Relaxed structures: TbAgCu4

In TbAgCu4, one Ag atom in 4 was replaced by Li, Zn or Pt. All runs used one cell of 24 atoms, in which the atoms and the lattice relaxed.

TbAgCu4 (F-43m), spin-polarized, relaxed in PBEsol:
{"group": "F-43m", "cell": {"a": 7.025}, "sites": [["Ag", "4c", 0.25, 0.25, 0.25], ["Cu", "16e", 0.124, 0.124, 0.624], ["Tb", "4a", 0, 0, 0]]}

TbAgCu4 (F-43m), spin-polarized, relaxed in r2SCAN:
{"group": "F-43m", "cell": {"a": 7.078}, "sites": [["Ag", "4c", 0.25, 0.25, 0.25], ["Cu", "16e", 0.1239, 0.1239, 0.6239], ["Tb", "4a", 0, 0, 0]]}

Li substituting for Ag in TbAgCu4 (F-43m), 1 in 4, spin-polarized, relaxed in PBEsol:
{"group": "P-43m", "cell": {"a": 7.027}, "sites": [["Ag", "3d", 0, 0, 0.5], ["Cu", "4e", 0.1261, 0.1261, 0.8739], ["Cu", "12i", 0.127, 0.3744, 0.6256], ["Li", "1b", 0.5, 0.5, 0.5], ["Tb", "4e", 0.2495, 0.2495, 0.2495]]}

Li substituting for Ag in TbAgCu4 (F-43m), 1 in 4, spin-polarized, relaxed in r2SCAN:
{"group": "P-43m", "cell": {"a": 7.082}, "sites": [["Ag", "3d", 0, 0, 0.5], ["Cu", "4e", 0.1263, 0.1263, 0.8737], ["Cu", "12i", 0.1276, 0.3744, 0.6256], ["Li", "1b", 0.5, 0.5, 0.5], ["Tb", "4e", 0.2494, 0.2494, 0.2494]]}

Li substituting for Ag in TbAgCu4 (F-43m), 1 in 4, spin-polarized, relaxed in HSE06:
{"group": "P-43m", "cell": {"a": 7.175}, "sites": [["Ag", "3d", 0, 0, 0.5], ["Cu", "4e", 0.1264, 0.1264, 0.8736], ["Cu", "12i", 0.1276, 0.3743, 0.6257], ["Li", "1b", 0.5, 0.5, 0.5], ["Tb", "4e", 0.2491, 0.2491, 0.2491]]}

Zn substituting for Ag in TbAgCu4 (F-43m), 1 in 4, spin-polarized, relaxed in PBEsol:
{"group": "P-43m", "cell": {"a": 7.016}, "sites": [["Ag", "3d", 0, 0, 0.5], ["Cu", "4e", 0.1261, 0.1261, 0.8739], ["Cu", "12i", 0.1273, 0.3746, 0.6254], ["Tb", "4e", 0.2502, 0.2502, 0.2502], ["Zn", "1b", 0.5, 0.5, 0.5]]}

Zn substituting for Ag in TbAgCu4 (F-43m), 1 in 4, spin-polarized, relaxed in r2SCAN:
{"group": "P-43m", "cell": {"a": 7.064}, "sites": [["Ag", "3d", 0, 0, 0.5], ["Cu", "4e", 0.1262, 0.1262, 0.8738], ["Cu", "12i", 0.1277, 0.3746, 0.6254], ["Tb", "4e", 0.2502, 0.2502, 0.2502], ["Zn", "1b", 0.5, 0.5, 0.5]]}

Zn substituting for Ag in TbAgCu4 (F-43m), 1 in 4, spin-polarized, relaxed in HSE06:
{"group": "P-43m", "cell": {"a": 7.16}, "sites": [["Ag", "3d", 0, 0, 0.5], ["Cu", "4e", 0.1264, 0.1264, 0.8736], ["Cu", "12i", 0.1278, 0.3746, 0.6254], ["Tb", "4e", 0.25, 0.25, 0.25], ["Zn", "1b", 0.5, 0.5, 0.5]]}

Pt substituting for Ag in TbAgCu4 (F-43m), 1 in 4, spin-polarized, relaxed in PBEsol:
{"group": "P-43m", "cell": {"a": 7.003}, "sites": [["Ag", "3d", 0, 0, 0.5], ["Cu", "4e", 0.126, 0.126, 0.874], ["Cu", "12i", 0.1264, 0.3743, 0.6257], ["Pt", "1b", 0.5, 0.5, 0.5], ["Tb", "4e", 0.2539, 0.2539, 0.2539]]}

Pt substituting for Ag in TbAgCu4 (F-43m), 1 in 4, spin-polarized, relaxed in r2SCAN:
{"group": "P-43m", "cell": {"a": 7.054}, "sites": [["Ag", "3d", 0, 0, 0.5], ["Cu", "4e", 0.1261, 0.1261, 0.8739], ["Cu", "12i", 0.1265, 0.3742, 0.6258], ["Pt", "1b", 0.5, 0.5, 0.5], ["Tb", "4e", 0.2542, 0.2542, 0.2542]]}
